CuVGe2O6 (C2/c)

The starting structure is that of LiFeGe2O6 (C2/c), with Fe replaced by V, and Li replaced by Cu.

Method
VASP relaxed the atoms and the lattice in PBE+U, with PBE PAW potentials (O, V_pv, Cu, Ge_d), a 520 eV cutoff, Gaussian smearing of 0.05 eV, U = 3.25 eV on V d and 4×4×5 k-points along the computed cell's own vectors. r2SCAN was run once at that geometry, with no U, from the same starting spins. The spins are collinear and spin–orbit coupling is left out, so no moment has an orbital part. An atom's moment is the part within a sphere round it, so the atoms' moments needn't add up to the cell's. In a test, such moments on V to Ni lay typically 0.2 to 0.4 μB from measured ordered moments. In a test, a search of spin orders like the one below ended with antiparallel spins for three in four known antiferromagnets, and with parallel ones for seven in eight ferromagnets.

Computing times, on virtual CPUs of a shared Intel Xeon server
Method | k-points | Work | Runs | Total CPU time
PBE+U (VASP) | 4×4×5 | 1 cell of 20 atoms, relaxed | 10 | 4.3 h
r2SCAN (VASP) | 4×4×5 | 1 cell of 20 atoms, fixed geometry | 1 | 56 min
A total includes any relaxation, mostly from another method's geometry, and further runs for band edges, spin states, other properties or references, whose cells and meshes can differ.

The PBE+U formation energy is against the pure elements, each relaxed by the same method but with no U on V. It includes the fitted corrections of Wang et al. (2021) that the Materials Project uses: −0.687 eV for each O and −1.700 eV for each V. In a test on known compounds, such values lay typically 0.05 eV per atom from measured enthalpies, and over 0.18 in one case of ten. It doesn't show whether the crystal is stable against other compounds.

Structure
The crystal is monoclinic (C2/c). Its 20-atom cell in JSON:
{"lattice_angstrom": [[4.9765, -4.5979, -0.2196], [4.9765, 4.5979, -0.2196], [-1.3737, 0.0, 5.2919]], "species": ["O", "O", "O", "O", "O", "O", "O", "O", "O", "O", "O", "O", "V", "V", "Cu", "Cu", "Ge", "Ge", "Ge", "Ge"], "fractional": [[0.8141, 0.9531, 0.8605], [0.5825, 0.6913, 0.0191], [0.1859, 0.0469, 0.1395], [0.9531, 0.8141, 0.3605], [0.3087, 0.4175, 0.4809], [0.0469, 0.1859, 0.6395], [0.6386, 0.1337, 0.3818], [0.8663, 0.3614, 0.1182], [0.6913, 0.5825, 0.5191], [0.1337, 0.6386, 0.8818], [0.4175, 0.3087, 0.9809], [0.3614, 0.8663, 0.6182], [0.0933, 0.9067, 0.75], [0.9067, 0.0933, 0.25], [0.7347, 0.2653, 0.75], [0.2653, 0.7347, 0.25], [0.2154, 0.3918, 0.7531], [0.6082, 0.7846, 0.7469], [0.7846, 0.6082, 0.2469], [0.3918, 0.2154, 0.2531]]}

Spin moments in μB, in the same order of atoms:
PBE+U: −0.02 0.00 0.02 0.02 0.00 −0.02 0.01 0.01 0.00 −0.01 0.00 −0.01 2.02 −2.02 −0.09 0.09 0.00 0.00 0.00 0.00
r2SCAN: −0.03 0.00 0.03 0.03 0.00 −0.03 0.00 0.00 0.00 0.00 0.00 0.00 2.06 −2.06 −0.20 0.19 0.00 0.00 0.00 0.00

Results
Net spin moment of the 20-atom cell: PBE+U gives 0.00 μB, r2SCAN gives 0.00 μB
Formation energy: PBE+U gives −1.914 eV/atom
Volume: PBE+U gives 11.97 Å³ per atom

In PBE+U the state given has antiparallel spins that cancel, and a gap at the computed k-points. Its spins started with sizes of 3 μB on V. The crystal was first relaxed from a start with parallel spins, and one other pattern of signs was then tried at that geometry. That lay 3 meV per atom of V below the first state, so it was relaxed in its turn and is the one given. The first had parallel spins, with a net moment of 4.00 μB for this cell. So small a difference leaves the true order open. The relaxation kept the symmetry of the atoms and their starting spins. Any distortions of under 0.02 Å were then averaged out.